Crystal record: Li2ThAs2 (P-3m1)

The starting structure is a calculated one from the Open Quantum Materials Database.

We optimised the atoms and lattice with plane-wave HSE06 in our DFT code, keeping the symmetry. For comparison we relaxed it with r2SCAN (our DFT code), r2SCAN+SOC (our DFT code) and LDA+SOC (VASP).

Computing times, on virtual CPUs of a shared AMD EPYC server
Method | k-points | One run
HSE06 (our DFT code) | 7×7×4 | 29 s on 2 CPUs
r2SCAN (our DFT code) | 7×7×4 | 20 s on 1 CPU
LDA+SOC (VASP) | 7×7×4 | not given
r2SCAN+SOC (our DFT code) | 7×7×4 | 30 s on 1 CPU
r2SCAN-L (VASP) | 7×7×4 | not given
DD-r2SCANH (our DFT code) | 4×4×2 | 33 s on 1 CPU
One run is the wall time to compute the 5-atom cell from scratch, at fixed geometry with those k-points, plus any analysis of its bands, orbitals and charges, which differs between methods. One run of DD-r2SCANH (our DFT code) leaves out the run for its permittivity.

Property | HSE06 | r2SCAN | r2SCAN+SOC | LDA+SOC
Band gap (eV) | 1.45 | 1.41 | 1.30 | 0.90
Formation energy (eV/atom) | −1.189 | −1.217 | −1.217 | −1.014
Volume per atom (Å³) | 22.13 | 22.39 | 22.36 | 21.22
Bulk modulus (GPa) | 56 | 56 | n/a | n/a
Harmonic-mean electron mass (m_e) | n/a | 0.622 | 0.608 | 0.475
Harmonic-mean hole mass (m_e) | n/a | 0.44 | 0.43 | 0.41
Shear modulus (GPa) | 39 | 38 | n/a | n/a
Debye temperature from elasticity (K) | 300 | 298 | n/a | n/a

In HSE06 the gap is indirect.

At 0 K, PBEsol in our DFT code finds no imaginary vibration at the zone centre.

data_Li2ThAs2
_symmetry_space_group_name_H-M 'P-3m1'
_symmetry_Int_Tables_number 164
_cell_length_a 4.285
_cell_length_b 4.285
_cell_length_c 6.96
_cell_angle_alpha 90
_cell_angle_beta 90
_cell_angle_gamma 120
loop_
_atom_site_label
_atom_site_fract_x
_atom_site_fract_y
_atom_site_fract_z
Li1 0.3333 0.6667 0.3789
As1 0.6667 0.3333 0.2389
Th1 0 0 0

Th has 6 As at 2.98 Å.